Ba3Mn2S8 (R-3m)

This crystal was modelled from Ba3Mn2O8 (R-3m) by replacing O by S.

Method
PBEsol: plane-wave DFT (VASP), gave the structure

Computing times, on virtual CPUs of a shared server
Method | k-points | One run
PBEsol (VASP) | 6×6×6 | 3.3 min on 16 CPUs
One run is the wall time to compute the 13-atom cell from scratch, at fixed geometry with those k-points, plus any analysis of its bands, orbitals and charges, which differs between methods.

The formation energy's elemental references include antiferromagnetic fcc Mn and the S8 molecule. Bulk Ba3Mn2S8 was computed with parallel spins. At its relaxed geometry under PBEsol, one antiparallel start ends about 15 meV per magnetic atom lower, so the moment, gap and stability given are not the ground state's.

Structure
The crystal is trigonal (R-3m). Its primitive cell in POSCAR format:
Ba3Mn2S8
1.0
0 -6.4556 0
0 -3.2278 -5.5907
8.6749 0 3.7271
S Mn Ba
8 2 3
Direct
0.3288 0.3424 0.0136
0.6712 0.6576 0.9864
0.7353 0.5293 0.3133
0.216 0.0486 0.3133
0.7353 0.0486 0.3133
0.2647 0.9514 0.6867
0.784 0.9514 0.6867
0.2647 0.4707 0.6867
0.4083 0.1834 0.7751
0.5917 0.8166 0.2249
0 0 0
0.2119 0.5761 0.3642
0.7881 0.4239 0.6358

Mn has 4 S at 2.07 to 2.08 Å.

Properties
Property | PBEsol
Formation energy (eV/atom) | −1.209
Spin moment per atom (μB) | 0.31
Volume per atom (Å³) | 24.08

It has no band gap in PBEsol.